Relaxed structures: Hf2MoPt

One point defect at a time was put into Hf2MoPt: Pt-on-Hf antisite; Pt vacancy; O interstitial. The perfect cell has 32 atoms. Its lattice was held, and the atoms relaxed.

A neutral Pt-on-Hf antisite in Hf2MoPt (P4/mmm), 32-atom cell, relaxed in r2SCAN:
{"group": "I4mm", "cell": {"a": 9.44, "c": 12.946}, "sites": [["Hf", "2a", 0, 0, 0.1186], ["Hf", "2a", 0, 0, 0.3814], ["Hf", "2a", 0, 0, 0.6324], ["Hf", "4b", 0, 0.5, 0.1258], ["Hf", "4b", 0, 0.5, 0.3805], ["Hf", "8c", 0.2481, 0.2481, 0.8755], ["Hf", "8c", 0.2482, 0.2482, 0.1207], ["Mo", "8d", 0, 0.2482, 0.9971], ["Mo", "8d", 0, 0.252, 0.5005], ["Pt", "2a", 0, 0, 0.8876], ["Pt", "8d", 0, 0.2454, 0.2503], ["Pt", "8d", 0, 0.2548, 0.7477]]}

A neutral Pt-on-Hf antisite in Hf2MoPt (P4/mmm), 32-atom cell, relaxed in PBEsol:
{"group": "I4mm", "cell": {"a": 9.378, "c": 12.828}, "sites": [["Hf", "2a", 0, 0, 0.1171], ["Hf", "2a", 0, 0, 0.3804], ["Hf", "2a", 0, 0, 0.6317], ["Hf", "4b", 0, 0.5, 0.1259], ["Hf", "4b", 0, 0.5, 0.3798], ["Hf", "8c", 0.2477, 0.2477, 0.8757], ["Hf", "8c", 0.2482, 0.2482, 0.1212], ["Mo", "8d", 0, 0.2497, 0.9975], ["Mo", "8d", 0, 0.2516, 0.5004], ["Pt", "2a", 0, 0, 0.888], ["Pt", "8d", 0, 0.2454, 0.2503], ["Pt", "8d", 0, 0.2532, 0.7478]]}

A neutral Pt vacancy in Hf2MoPt (P4/mmm), 32-atom cell, relaxed in r2SCAN:
{"group": "I4/mmm", "cell": {"a": 9.44, "c": 12.946}, "sites": [["Hf", "16n", 0, 0.2469, 0.1273], ["Hf", "16n", 0, 0.2507, 0.3715], ["Mo", "4d", 0, 0.5, 0.25], ["Mo", "4e", 0, 0, 0.2511], ["Mo", "8f", 0.25, 0.25, 0.25], ["Pt", "2b", 0, 0, 0.5], ["Pt", "4c", 0, 0.5, 0], ["Pt", "8h", 0.2485, 0.2485, 0]]}

A neutral Pt vacancy in Hf2MoPt (P4/mmm), 32-atom cell, relaxed in PBEsol:
{"group": "I4/mmm", "cell": {"a": 9.378, "c": 12.828}, "sites": [["Hf", "16n", 0, 0.2467, 0.1269], ["Hf", "16n", 0, 0.2507, 0.3715], ["Mo", "4d", 0, 0.5, 0.25], ["Mo", "4e", 0, 0, 0.2513], ["Mo", "8f", 0.25, 0.25, 0.25], ["Pt", "2b", 0, 0, 0.5], ["Pt", "4c", 0, 0.5, 0], ["Pt", "8h", 0.2492, 0.2492, 0]]}

A neutral O interstitial in Hf2MoPt (P4/mmm), 32-atom cell, relaxed in r2SCAN:
{"group": "Fmm2", "cell": {"a": 13.351, "b": 13.351, "c": 12.946}, "sites": [["Hf", "8c", 0, 0.1201, 0.4975], ["Hf", "8c", 0, 0.1201, 0.7486], ["Hf", "8c", 0, 0.126, 0.994], ["Hf", "8c", 0, 0.126, 0.2522], ["Hf", "16e", 0.2457, 0.1278, 0.2526], ["Hf", "16e", 0.2457, 0.1278, 0.9936], ["Mo", "8d", 0.1262, 0, 0.3743], ["Mo", "8d", 0.1262, 0, 0.8718], ["Mo", "16e", 0.1233, 0.25, 0.8731], ["O", "4a", 0, 0, 0.623], ["Pt", "8d", 0.1196, 0, 0.1231], ["Pt", "8d", 0.1609, 0, 0.6231], ["Pt", "16e", 0.1229, 0.2481, 0.6231]]}

A neutral O interstitial in Hf2MoPt (P4/mmm), 32-atom cell, relaxed in PBEsol:
{"group": "Fmm2", "cell": {"a": 13.263, "b": 13.263, "c": 12.828}, "sites": [["Hf", "8c", 0, 0.1202, 0.4978], ["Hf", "8c", 0, 0.1202, 0.7483], ["Hf", "8c", 0, 0.1261, 0.994], ["Hf", "8c", 0, 0.1261, 0.2522], ["Hf", "16e", 0.2454, 0.1279, 0.9936], ["Hf", "16e", 0.2454, 0.1279, 0.2525], ["Mo", "8d", 0.1261, 0, 0.8719], ["Mo", "8d", 0.1262, 0, 0.3743], ["Mo", "16e", 0.1233, 0.25, 0.8731], ["O", "4a", 0, 0, 0.623], ["Pt", "8d", 0.1195, 0, 0.1231], ["Pt", "8d", 0.1608, 0, 0.6231], ["Pt", "16e", 0.1232, 0.2479, 0.6231]]}
